Hexagonal Ru7Si4 from first principles

Ru7Si4 was derived from Ni7Si4 (P-6m2; itself made from Ni7Ge4 by substitution) by replacing Ni by Ru.

VASP relaxed the cell in PBE, with PBE PAW potentials (Si, Ru_pv), a 450 eV cutoff, Gaussian smearing of 0.1 eV. A copy was also relaxed with the machine-learned potential MACE-MPA-0.

Computing times, on virtual CPUs of a shared server
Method | k-points | One run
PBE (VASP) | 9×9×3 | 2.2 min on 1 CPU
rSCAN (VASP) | 9×9×3 | 3.2 min on 2 CPUs
MACE-MPA-0 | n/a | under 1 s on 1 CPU
One run is the wall time to compute the 11-atom cell from scratch, at fixed geometry with those k-points, plus any analysis of its bands, orbitals and charges, which differs between methods.

A machine-learned potential finds that this structure, once disturbed, distorts and gains at least 84 meV per atom. The density of states is a broadened average over interpolated bands, and can be 20% or more from the value at the Fermi level itself.

data_Ru7Si4
_symmetry_space_group_name_H-M 'P-6m2'
_symmetry_Int_Tables_number 187
_cell_length_a 4.059
_cell_length_b 4.059
_cell_length_c 11.048
_cell_angle_alpha 90
_cell_angle_beta 90
_cell_angle_gamma 120
loop_
_atom_site_label
_atom_site_fract_x
_atom_site_fract_y
_atom_site_fract_z
Si1 0.3333 0.6667 0.2756
Si2 0 0 0
Si3 0 0 0.5
Ru1 0.6667 0.3333 0.3701
Ru2 0.6667 0.3333 0.1107
Ru3 0.3333 0.6667 0.5
Ru4 0 0 0.2143

Property | PBE | MACE-MPA-0
Formation energy (eV/atom) | −0.199 | −0.253
Volume per atom (Å³) | 14.33 | 14.09
Bulk modulus (GPa) | n/a | 252
Density of states within 0.4 eV of E_F (states/eV per atom) | 0.99 | n/a

It has no band gap in PBE, and the states at the Fermi level are mainly Ru d.

At 0 K, MACE-MPA-0 finds a vibration that is very soft or unstable.